Relaxed structures: Nb5Si3

Hydrostatic pressure was applied to Nb5Si3. The atoms and the lattice relaxed at each pressure.

Nb5Si3 (I4/mcm), relaxed in r2SCAN+D3(BJ)-ATM:
{"group": "I4/mcm", "cell": {"a": 6.566, "c": 11.842}, "sites": [["Nb", "4c", 0, 0, 0], ["Nb", "16l", 0.1663, 0.3337, 0.3512], ["Si", "4a", 0, 0, 0.25], ["Si", "8h", 0.1287, 0.3713, 0]]}

Nb5Si3 (I4/mcm), at 4 GPa, relaxed in r2SCAN:
{"group": "I4/mcm", "cell": {"a": 6.546, "c": 11.802}, "sites": [["Nb", "4c", 0, 0, 0], ["Nb", "16l", 0.1663, 0.3337, 0.3511], ["Si", "4a", 0, 0, 0.25], ["Si", "8h", 0.1287, 0.3713, 0]]}

Nb5Si3 (I4/mcm), at 4 GPa, relaxed in PBEsol:
{"group": "I4/mcm", "cell": {"a": 6.51, "c": 11.728}, "sites": [["Nb", "4c", 0, 0, 0], ["Nb", "16l", 0.1659, 0.3341, 0.3506], ["Si", "4a", 0, 0, 0.25], ["Si", "8h", 0.1294, 0.3706, 0]]}

Nb5Si3 (I4/mcm), at 4 GPa, relaxed in r2SCAN+D3(BJ)-ATM:
{"group": "I4/mcm", "cell": {"a": 6.527, "c": 11.763}, "sites": [["Nb", "4c", 0, 0, 0], ["Nb", "16l", 0.1662, 0.3338, 0.3509], ["Si", "4a", 0, 0, 0.25], ["Si", "8h", 0.1287, 0.3713, 0]]}

Nb5Si3 (I4/mcm), at 4 GPa, relaxed in HSE06:
{"group": "I4/mcm", "cell": {"a": 6.519, "c": 11.761}, "sites": [["Nb", "4c", 0, 0, 0], ["Nb", "16l", 0.1662, 0.3338, 0.351], ["Si", "4a", 0, 0, 0.25], ["Si", "8h", 0.129, 0.371, 0]]}

Nb5Si3 (I4/mcm), at 8 GPa, relaxed in r2SCAN:
{"group": "I4/mcm", "cell": {"a": 6.51, "c": 11.727}, "sites": [["Nb", "4c", 0, 0, 0], ["Nb", "16l", 0.1662, 0.3338, 0.3509], ["Si", "4a", 0, 0, 0.25], ["Si", "8h", 0.1287, 0.3713, 0]]}

Nb5Si3 (I4/mcm), at 8 GPa, relaxed in PBEsol:
{"group": "I4/mcm", "cell": {"a": 6.474, "c": 11.653}, "sites": [["Nb", "4c", 0, 0, 0], ["Nb", "16l", 0.1657, 0.3343, 0.3504], ["Si", "4a", 0, 0, 0.25], ["Si", "8h", 0.1294, 0.3706, 0]]}

Nb5Si3 (I4/mcm), at 8 GPa, relaxed in r2SCAN+D3(BJ)-ATM:
{"group": "I4/mcm", "cell": {"a": 6.492, "c": 11.691}, "sites": [["Nb", "4c", 0, 0, 0], ["Nb", "16l", 0.1661, 0.3339, 0.3508], ["Si", "4a", 0, 0, 0.25], ["Si", "8h", 0.1287, 0.3713, 0]]}

Nb5Si3 (I4/mcm), at 8 GPa, relaxed in HSE06:
{"group": "I4/mcm", "cell": {"a": 6.484, "c": 11.69}, "sites": [["Nb", "4c", 0, 0, 0], ["Nb", "16l", 0.1661, 0.3339, 0.3508], ["Si", "4a", 0, 0, 0.25], ["Si", "8h", 0.129, 0.371, 0]]}

Nb5Si3 (I4/mcm), at 12 GPa, relaxed in r2SCAN:
{"group": "I4/mcm", "cell": {"a": 6.476, "c": 11.657}, "sites": [["Nb", "4c", 0, 0, 0], ["Nb", "16l", 0.1661, 0.3339, 0.3507], ["Si", "4a", 0, 0, 0.25], ["Si", "8h", 0.1288, 0.3712, 0]]}

Nb5Si3 (I4/mcm), at 12 GPa, relaxed in PBEsol:
{"group": "I4/mcm", "cell": {"a": 6.442, "c": 11.583}, "sites": [["Nb", "4c", 0, 0, 0], ["Nb", "16l", 0.1656, 0.3344, 0.3502], ["Si", "4a", 0, 0, 0.25], ["Si", "8h", 0.1295, 0.3705, 0]]}

Nb5Si3 (I4/mcm), at 12 GPa, relaxed in r2SCAN+D3(BJ)-ATM:
{"group": "I4/mcm", "cell": {"a": 6.459, "c": 11.622}, "sites": [["Nb", "4c", 0, 0, 0], ["Nb", "16l", 0.166, 0.334, 0.3506], ["Si", "4a", 0, 0, 0.25], ["Si", "8h", 0.1288, 0.3712, 0]]}

Nb5Si3 (I4/mcm), at 12 GPa, relaxed in HSE06:
{"group": "I4/mcm", "cell": {"a": 6.452, "c": 11.623}, "sites": [["Nb", "4c", 0, 0, 0], ["Nb", "16l", 0.166, 0.334, 0.3506], ["Si", "4a", 0, 0, 0.25], ["Si", "8h", 0.1291, 0.3709, 0]]}
